Computed properties of ZrTi5O6 (P-62m)

ZrTi5O6 was derived from TiO (P-62m) by replacing 16.7% of the Ti by Zr in an ordered pattern.

r2SCAN: meta-GGA DFT (our DFT code), gave the structure
HSE06: hybrid DFT (our DFT code), relaxed for itself
PBEsol: plane-wave DFT (our DFT code), relaxed for itself

Computing times, on virtual CPUs of a shared AMD EPYC server
Method | k-points | One run
r2SCAN (our DFT code) | 7×7×5 | 39 s on 1 CPU
PBEsol (our DFT code) | 7×7×5 | 26 s on 1 CPU
rSCAN (VASP) | 7×7×5 | not given
HSE06 (our DFT code) | 7×7×5 | 71 s on 4 CPUs
RPA@r2SCAN (VASP) | n/a | not given
PBEsol+DMFT (w2dynamics) | 10×10×8 | not given
One run is the wall time to compute the 12-atom cell from scratch, at fixed geometry with those k-points, plus any analysis of its bands, orbitals and charges, which differs between methods. The RPA's time for a cell covers about twenty starts of its program, on the primitive cell and several k-meshes, which count as one run. DMFT's k-points and times are for primitive cells, which can have fewer atoms, and one run covers its bands and all the iterations of its loop.

HSE06 tends to make a metal's bands too wide and its moments too large, so a GGA is often nearer to measurement. The density of states is a broadened average over interpolated bands, and can be 20% or more from the value at the Fermi level itself.

The crystal is hexagonal (P-62m). Its primitive cell in extended XYZ format, in Å:
12
Lattice="5.0282 0 0 -2.5141 4.3545 0 0 0 5.8199" pbc="T T T"
O 2.084 0 0
O 1.986 0 2.91
O 1.472 2.55 0
O 1.521 2.635 2.91
O -1.042 1.805 0
O -0.993 1.72 2.91
Zr 0 0 0
Ti 0 0 2.91
Ti 0 2.903 1.474
Ti 0 2.903 4.346
Ti 2.514 1.452 1.474
Ti 2.514 1.452 4.346

At 0 K, r2SCAN finds no imaginary vibration at the zone centre, though the machine-learned potential MACE-MPA-0 finds it unstable, with imaginary vibration in a supercell of 48 atoms (down to 83i cm⁻¹). Its r2SCAN energy of mixing from TiO and ZrO in the P-62m structure is +27 meV/atom. The RPA's numerical error is about 5 meV per atom in a crystal with a clear gap and 15 in one without, or at times three times that, so it doesn't resolve smaller differences. In RPA@r2SCAN (VASP), at the r2SCAN geometry, this crystal's formation energy from the elements is −2.711 eV/atom, and its energy of mixing from TiO and ZrO in the P-62m structure is 25.1 meV/atom.

Property | r2SCAN | HSE06 | PBEsol
Formation energy (eV/atom) | −2.802 | −2.676 | −2.703
Volume per atom (Å³) | 10.62 | 10.46 | 10.41
Bulk modulus (GPa) | n/a | n/a | 230
Density of states within 0.4 eV of E_F (states/eV per atom) | 0.20 | 0.07 | 0.29
Shear modulus (GPa) | n/a | n/a | 138
Debye temperature from elasticity (K) | n/a | n/a | 747

It has no band gap in r2SCAN, and the states at the Fermi level are mainly Ti d. It has none in HSE06 either. The machine-learned potential MACE-MPA-0 disagrees on the shear modulus, giving 62 GPa. Dynamical mean-field theory (PBEsol+DMFT in w2dynamics; U = 4.6 eV and J = 0.57 eV on Ti d; a static U of 8 eV on O p) describes the paramagnet at 600 K. Such results depend on U and J, and some true Mott insulators stay metals. The paramagnet is a Fermi liquid. It has a mass enhancement of 1.2 and no large unscreened d moment.